Relaxed structures: Ta2HfVC3

In Ta2HfVC3, every Hf atom was replaced by Ti, Nb or W. Each began in the structure of Ta2HfVC3, and the atoms and the lattice relaxed within its symmetry.

Ta2HfVC3 (Cm), relaxed in PBEsol (VASP):
{"group": "Cm", "cell": {"a": 10.278, "b": 3.119, "c": 5.371, "beta": 100.82}, "sites": [["C", "2a", 0.2553, 0.5, 0.2564], ["C", "2a", 0.2565, 0, 0.7516], ["C", "2a", 0.496, 0.5, 0.9809], ["Hf", "2a", 0.1287, 0, 0.3749], ["Ta", "2a", 0.1272, 0.5, 0.8847], ["Ta", "2a", 0.3764, 0, 0.114], ["V", "2a", 0.36, 0.5, 0.6376]]}

Ta2TiVC3 (Cm), relaxed in PBEsol (VASP):
{"group": "Cm", "cell": {"a": 10.234, "b": 3.078, "c": 5.229, "beta": 103.07}, "sites": [["C", "2a", 0.2523, 0.5, 0.2563], ["C", "2a", 0.2526, 0, 0.7472], ["C", "2a", 0.498, 0.5, 0.9925], ["Ta", "2a", 0.1224, 0.5, 0.8723], ["Ta", "2a", 0.3796, 0, 0.1279], ["Ti", "2a", 0.1371, 0, 0.3649], ["V", "2a", 0.3581, 0.5, 0.6389]]}

Ta2NbVC3 (Cm), relaxed in PBEsol (VASP):
{"group": "Cm", "cell": {"a": 10.242, "b": 3.094, "c": 5.292, "beta": 101.73}, "sites": [["C", "2a", 0.0034, 0, 0.0144], ["C", "2a", 0.2442, 0.5, 0.2486], ["C", "2a", 0.247, 0, 0.7449], ["Nb", "2a", 0.3673, 0.5, 0.6294], ["Ta", "2a", 0.1228, 0.5, 0.8762], ["Ta", "2a", 0.3758, 0, 0.1249], ["V", "2a", 0.1396, 0, 0.3617]]}

Ta2VWC3 (Cm), relaxed in PBEsol (VASP):
{"group": "Cm", "cell": {"a": 10.215, "b": 3.069, "c": 5.239, "beta": 103.09}, "sites": [["C", "2a", 0.2513, 0.5, 0.2535], ["C", "2a", 0.2548, 0, 0.7514], ["C", "2a", 0.4976, 0.5, 0.9902], ["Ta", "2a", 0.1218, 0.5, 0.8632], ["Ta", "2a", 0.3788, 0, 0.1341], ["V", "2a", 0.3602, 0.5, 0.6424], ["W", "2a", 0.1355, 0, 0.3651]]}

Ta2NbVC3 (Cm), held on the lattice of Ta2HfVC3, relaxed in r2SCAN (VASP):
{"group": "Cm", "cell": {"a": 10.343, "b": 3.137, "c": 5.402, "beta": 100.88}, "sites": [["C", "2a", 0.2528, 0.5, 0.2542], ["C", "2a", 0.256, 0, 0.751], ["C", "2a", 0.4969, 0.5, 0.9859], ["Nb", "2a", 0.1333, 0, 0.3728], ["Ta", "2a", 0.1249, 0.5, 0.88], ["Ta", "2a", 0.3763, 0, 0.118], ["V", "2a", 0.3597, 0.5, 0.6379]]}

Ta2NbVC3 (Cm), held on the lattice of Ta2HfVC3, relaxed in PBEsol (VASP):
{"group": "Cm", "cell": {"a": 10.278, "b": 3.119, "c": 5.371, "beta": 100.82}, "sites": [["C", "2a", 0.253, 0.5, 0.2556], ["C", "2a", 0.2556, 0, 0.7499], ["C", "2a", 0.497, 0.5, 0.9865], ["Nb", "2a", 0.1331, 0, 0.3719], ["Ta", "2a", 0.1254, 0.5, 0.8798], ["Ta", "2a", 0.3761, 0, 0.1182], ["V", "2a", 0.36, 0.5, 0.638]]}
